Relaxed structures: TiVO4

The crystal structure of TiVO4 was changed from P21/c to Imm2 or Pmn21. The composition was held, and the atoms and the lattice relaxed within each structure's symmetry.

TiVO4 (P21/c), spin-polarized, relaxed in LDA (VASP):
{"group": "P2_1/c", "cell": {"a": 5.354, "b": 4.528, "c": 5.349, "beta": 115.44}, "sites": [["O", "4e", 0.1442, 0.7019, 0.8421], ["O", "4e", 0.3431, 0.1942, 0.1448], ["Ti", "2d", 0.5, 0, 0.5], ["V", "2a", 0, 0, 0]]}

TiVO4 (I-4m2), started as Imm2, spin-polarized, unstable to distortion according to a learned potential, relaxed in LDA (VASP):
{"group": "I-4m2", "cell": {"a": 3.721, "c": 9.229}, "sites": [["O", "4e", 0, 0, 0.2066], ["O", "4f", 0, 0.5, 0.0342], ["Ti", "2c", 0, 0.5, 0.25], ["V", "2a", 0, 0, 0]]}
